Computed properties of Nb2Mo3Si (Cmmm)

Nb2Mo3Si was modelled from Nb5Si (Cmmm) by replacing 60% of the Nb by Mo in an ordered pattern.

We optimised the atoms and lattice with plane-wave r2SCAN in our DFT code, keeping the symmetry. For comparison we relaxed it with the hybrid HSE06 (our DFT code), PBEsol (our DFT code) and the machine-learned potential PET-OMat-S.

Computing times, on virtual CPUs of a shared AMD EPYC server
Method | k-points | One run
r2SCAN (our DFT code) | 9×9×11 | 63 s on 1 CPU
r2SCAN (VASP) | 9×9×11 | not given
PBEsol (our DFT code) | 9×9×11 | 31 s on 1 CPU
TPSS (VASP) | 9×9×11 | not given
HSE06 (our DFT code) | 7×7×9 | 52 s on 4 CPUs
HISS (our DFT code) | 7×7×9 | 50 s on 4 CPUs
PET-OMat-S | n/a | under 1 s on 1 CPU
One run is the wall time to compute the 6-atom cell from scratch, at fixed geometry with those k-points, plus any analysis of its bands, orbitals and charges, which differs between methods.

HSE06 tends to make a metal's bands too wide and its moments too large, so a GGA is often nearer to measurement. The density of states is a broadened average over interpolated bands, and can be 20% or more from the value at the Fermi level itself.

Formation energy (eV/atom): r2SCAN gives −0.158, HSE06 gives −0.174, PBEsol gives −0.176, PET-OMat-S gives −0.116
Volume per atom (Å³): r2SCAN gives 15.81, HSE06 gives 15.64, PBEsol gives 15.49, PET-OMat-S gives 16.07
Bulk modulus (GPa): HSE06 gives 235, PBEsol gives 231, PET-OMat-S gives 204
Density of states within 0.4 eV of E_F (states/eV per atom): r2SCAN gives 0.70, HSE06 gives 0.55, PBEsol gives 0.75
Shear modulus (GPa): HSE06 gives 89, PBEsol gives 78, PET-OMat-S gives 51
Debye temperature from elasticity (K): HSE06 gives 422, PBEsol gives 397, PET-OMat-S gives 325

It has no band gap in r2SCAN, and the states at the Fermi level are mainly Mo d. It has none in HSE06 or HISS either.

At 0 K, r2SCAN finds no imaginary vibration at the zone centre. Its r2SCAN energy of mixing from Nb5Si and Mo5Si in the Cmmm structure is −44 meV/atom.

{"space_group": "Cmmm (No. 65)", "abc_angstrom": [4.354, 13.233, 3.293], "angles": [90, 90, 90], "sites": [["Si", "2c", 0, 0.5, 0.5], ["Mo", "2a", 0, 0, 0], ["Mo", "4i", 0, 0.3364, 0], ["Nb", "4j", 0, 0.1609, 0.5]]}